Relaxed structures: TaSe2

In TaSe2, one Se atom in 16 (site 3 of 4) was replaced by N, Si or I. All runs used one cell of 24 atoms, in which the atoms and the lattice relaxed.

N substituting for Se (site 3 of 4) in TaSe2 (R3m), 1 in 16, relaxed in r2SCAN+D3(BJ):
{"group": "R3m", "cell": {"a": 6.87, "c": 38.07}, "sites": [["N", "3a", 0, 0, 0.9749], ["Se", "3a", 0, 0, 0.0484], ["Se", "3a", 0, 0, 0.2094], ["Se", "3a", 0, 0, 0.7892], ["Se", "9b", 0.1676, 0.3351, 0.1231], ["Se", "9b", 0.1676, 0.3352, 0.5432], ["Se", "9b", 0.1678, 0.3356, 0.2885], ["Se", "9b", 0.1685, 0.3369, 0.3746], ["Ta", "3a", 0, 0, 0.3323], ["Ta", "3a", 0, 0, 0.5005], ["Ta", "9b", 0.1667, 0.3335, 0.8327], ["Ta", "9b", 0.1805, 0.3611, 0.6647]]}

N substituting for Se (site 3 of 4) in TaSe2 (R3m), 1 in 16, relaxed in rVV10:
{"group": "R3m", "cell": {"a": 6.96, "c": 38.411}, "sites": [["N", "3a", 0, 0, 0.5248], ["Se", "3a", 0, 0, 0.2901], ["Se", "3a", 0, 0, 0.4511], ["Se", "3a", 0, 0, 0.7114], ["Se", "9b", 0.0019, 0.5009, 0.5454], ["Se", "9b", 0.0021, 0.501, 0.7109], ["Se", "9b", 0.0022, 0.5011, 0.2895], ["Se", "9b", 0.0037, 0.5019, 0.4583], ["Ta", "3a", 0, 0, 0.1677], ["Ta", "3a", 0, 0, 0.9994], ["Ta", "9b", 0.0003, 0.5001, 0.0007], ["Ta", "9b", 0.0269, 0.5134, 0.1688]]}

Si substituting for Se (site 3 of 4) in TaSe2 (R3m), 1 in 16, relaxed in r2SCAN+D3(BJ):
{"group": "R3m", "cell": {"a": 7.015, "c": 37.764}, "sites": [["Se", "3a", 0, 0, 0.0364], ["Se", "3a", 0, 0, 0.2089], ["Se", "3a", 0, 0, 0.7899], ["Se", "9b", 0.0001, 0.5, 0.7899], ["Se", "9b", 0.0045, 0.5022, 0.9555], ["Se", "9b", 0.0065, 0.5032, 0.0448], ["Se", "9b", 0.1672, 0.3345, 0.5425], ["Si", "3a", 0, 0, 0.9701], ["Ta", "3a", 0, 0, 0.3336], ["Ta", "3a", 0, 0, 0.4996], ["Ta", "9b", 0.0349, 0.5174, 0.3334], ["Ta", "9b", 0.1667, 0.3333, 0.8327]]}

Si substituting for Se (site 3 of 4) in TaSe2 (R3m), 1 in 16, relaxed in rVV10:
{"group": "R3m", "cell": {"a": 7.112, "c": 38.023}, "sites": [["Se", "3a", 0, 0, 0.2108], ["Se", "3a", 0, 0, 0.7906], ["Se", "3a", 0, 0, 0.9628], ["Se", "9b", 0.0014, 0.5007, 0.7902], ["Se", "9b", 0.1667, 0.3334, 0.5441], ["Se", "9b", 0.169, 0.3379, 0.3784], ["Se", "9b", 0.1697, 0.3395, 0.2879], ["Si", "3a", 0, 0, 0.0301], ["Ta", "3a", 0, 0, 0.5004], ["Ta", "3a", 0, 0, 0.6664], ["Ta", "9b", 0.1667, 0.3334, 0.834], ["Ta", "9b", 0.1842, 0.3684, 0.9999]]}

I substituting for Se (site 3 of 4) in TaSe2 (R3m), 1 in 16, relaxed in r2SCAN+D3(BJ):
{"group": "R3m", "cell": {"a": 6.959, "c": 38.476}, "sites": [["I", "3a", 0, 0, 0.9535], ["Se", "3a", 0, 0, 0.0408], ["Se", "3a", 0, 0, 0.2083], ["Se", "3a", 0, 0, 0.7901], ["Se", "9b", 0.0013, 0.5006, 0.7897], ["Se", "9b", 0.002, 0.501, 0.2079], ["Se", "9b", 0.0033, 0.5016, 0.0457], ["Se", "9b", 0.0033, 0.5017, 0.9584], ["Ta", "3a", 0, 0, 0.3356], ["Ta", "3a", 0, 0, 0.4983], ["Ta", "9b", 0.0249, 0.5125, 0.3355], ["Ta", "9b", 0.1669, 0.3338, 0.8324]]}

I substituting for Se (site 3 of 4) in TaSe2 (R3m), 1 in 16, relaxed in rVV10:
{"group": "R3m", "cell": {"a": 7.059, "c": 38.731}, "sites": [["I", "3a", 0, 0, 0.4531], ["Se", "3a", 0, 0, 0.2895], ["Se", "3a", 0, 0, 0.5411], ["Se", "3a", 0, 0, 0.709], ["Se", "9b", 0.0015, 0.5008, 0.2891], ["Se", "9b", 0.0024, 0.5012, 0.7085], ["Se", "9b", 0.0034, 0.5017, 0.4578], ["Se", "9b", 0.0034, 0.5017, 0.5463], ["Ta", "3a", 0, 0, 0.8356], ["Ta", "3a", 0, 0, 0.9983], ["Ta", "9b", 0.0261, 0.513, 0.8355], ["Ta", "9b", 0.1669, 0.3339, 0.3324]]}
